Relaxed structures: NbRu3

In NbRu3, one Nb atom in 8 was replaced by Sc, Mn or W. All runs used one cell of 32 atoms, in which the atoms and the lattice relaxed.

NbRu3 (Pm-3m), relaxed in r2SCAN+rVV10:
{"group": "Pm-3m", "cell": {"a": 3.861}, "sites": [["Nb", "1a", 0, 0, 0], ["Ru", "3c", 0, 0.5, 0.5]]}

Sc substituting for Nb in NbRu3 (Pm-3m), 1 in 8, relaxed in r2SCAN:
{"group": "Pm-3m", "cell": {"a": 7.752}, "sites": [["Nb", "1b", 0.5, 0.5, 0.5], ["Nb", "3c", 0, 0.5, 0.5], ["Nb", "3d", 0, 0, 0.5], ["Ru", "12i", 0, 0.2534, 0.2534], ["Ru", "12j", 0.2498, 0.2498, 0.5], ["Sc", "1a", 0, 0, 0]]}

Sc substituting for Nb in NbRu3 (Pm-3m), 1 in 8, relaxed in PBEsol:
{"group": "Pm-3m", "cell": {"a": 7.711}, "sites": [["Nb", "1b", 0.5, 0.5, 0.5], ["Nb", "3c", 0, 0.5, 0.5], ["Nb", "3d", 0, 0, 0.5], ["Ru", "12i", 0, 0.2532, 0.2532], ["Ru", "12j", 0.2497, 0.2497, 0.5], ["Sc", "1a", 0, 0, 0]]}

Sc substituting for Nb in NbRu3 (Pm-3m), 1 in 8, relaxed in r2SCAN+rVV10:
{"group": "Pm-3m", "cell": {"a": 7.731}, "sites": [["Nb", "1b", 0.5, 0.5, 0.5], ["Nb", "3c", 0, 0.5, 0.5], ["Nb", "3d", 0, 0, 0.5], ["Ru", "12i", 0, 0.2532, 0.2532], ["Ru", "12j", 0.2498, 0.2498, 0.5], ["Sc", "1a", 0, 0, 0]]}

Mn substituting for Nb in NbRu3 (Pm-3m), 1 in 8, spin-polarized, relaxed in r2SCAN:
{"group": "Pm-3m", "cell": {"a": 7.722}, "sites": [["Mn", "1a", 0, 0, 0], ["Nb", "1b", 0.5, 0.5, 0.5], ["Nb", "3c", 0, 0.5, 0.5], ["Nb", "3d", 0, 0, 0.5], ["Ru", "12i", 0, 0.2449, 0.2449], ["Ru", "12j", 0.2504, 0.2504, 0.5]]}

Mn substituting for Nb in NbRu3 (Pm-3m), 1 in 8, spin-polarized, relaxed in PBEsol:
{"group": "Pm-3m", "cell": {"a": 7.672}, "sites": [["Mn", "1a", 0, 0, 0], ["Nb", "1b", 0.5, 0.5, 0.5], ["Nb", "3c", 0, 0.5, 0.5], ["Nb", "3d", 0, 0, 0.5], ["Ru", "12i", 0, 0.2424, 0.2424], ["Ru", "12j", 0.25, 0.25, 0.5]]}

Mn substituting for Nb in NbRu3 (Pm-3m), 1 in 8, spin-polarized, relaxed in r2SCAN+rVV10:
{"group": "Pm-3m", "cell": {"a": 7.701}, "sites": [["Mn", "1a", 0, 0, 0], ["Nb", "1b", 0.5, 0.5, 0.5], ["Nb", "3c", 0, 0.5, 0.5], ["Nb", "3d", 0, 0, 0.5], ["Ru", "12i", 0, 0.2448, 0.2448], ["Ru", "12j", 0.2503, 0.2503, 0.5]]}

W substituting for Nb in NbRu3 (Pm-3m), 1 in 8, relaxed in r2SCAN:
{"group": "Pm-3m", "cell": {"a": 7.734}, "sites": [["Nb", "1b", 0.5, 0.5, 0.5], ["Nb", "3c", 0, 0.5, 0.5], ["Nb", "3d", 0, 0, 0.5], ["Ru", "12i", 0, 0.247, 0.247], ["Ru", "12j", 0.2501, 0.2501, 0.5], ["W", "1a", 0, 0, 0]]}

W substituting for Nb in NbRu3 (Pm-3m), 1 in 8, relaxed in PBEsol:
{"group": "Pm-3m", "cell": {"a": 7.694}, "sites": [["Nb", "1b", 0.5, 0.5, 0.5], ["Nb", "3c", 0, 0.5, 0.5], ["Nb", "3d", 0, 0, 0.5], ["Ru", "12i", 0, 0.2473, 0.2473], ["Ru", "12j", 0.2501, 0.2501, 0.5], ["W", "1a", 0, 0, 0]]}

W substituting for Nb in NbRu3 (Pm-3m), 1 in 8, relaxed in r2SCAN+rVV10:
{"group": "Pm-3m", "cell": {"a": 7.714}, "sites": [["Nb", "1b", 0.5, 0.5, 0.5], ["Nb", "3c", 0, 0.5, 0.5], ["Nb", "3d", 0, 0, 0.5], ["Ru", "12i", 0, 0.2471, 0.2471], ["Ru", "12j", 0.2501, 0.2501, 0.5], ["W", "1a", 0, 0, 0]]}
